Hexagonal SbNbC2 from first principles

SbNbC2 was derived from SbVC2 (P63mc; itself made from SiC by substitution) by replacing V by Nb.

The geometry is from PBE (GPAW, 550 eV cutoff) under symmetry constraints. Values from the machine-learned potential PET-MAD-S 1.6 and LDA (VASP) follow a separate relaxation.

Computing times, on virtual CPUs of a shared server
Method | k-points | One run
PBE (GPAW) | 13×13×3 | 2.4 min on 2 CPUs
LDA (VASP) | 13×13×3 | not given
PET-MAD-S 1.6 | n/a | under 1 s on 1 CPU
One run is the wall time to compute the 8-atom cell from scratch, at fixed geometry with those k-points, plus any analysis of its bands, orbitals and charges, which differs between methods.

The cell's proportions changed by 36% as it relaxed. The formation energy's elemental references include diamond-cubic C.

The crystal is hexagonal (P63mc). Its primitive cell in fractional coordinates:
a, b, c = 3.397, 3.397, 16.031 Å; α, β, γ = 90°, 90°, 120°
C 0.6667 0.3333 0.7859
C 0.3333 0.6667 0.2859
C 0 0 0.451
C 0 0 0.951
Nb 0.6667 0.3333 0.9195
Nb 0.3333 0.6667 0.4195
Sb 0 0 0.7196
Sb 0 0 0.2196

Nb has 4 C at 2.03 to 2.14 Å; Sb has 3 C at 2.23 Å.

Property | Method and value
Formation energy (eV/atom) | PBE gives 0.643, PET-MAD-S 1.6 gives 0.645
Volume per atom (Å³) | PBE gives 20.02, PET-MAD-S 1.6 gives 18.27, LDA gives 17.36
Bulk modulus (GPa) | PET-MAD-S 1.6 gives 74

It has no band gap in PBE.

At 0 K, PET-MAD-S 1.6 finds no imaginary vibration in a supercell of 32 atoms. In PBE it is unstable against its elements.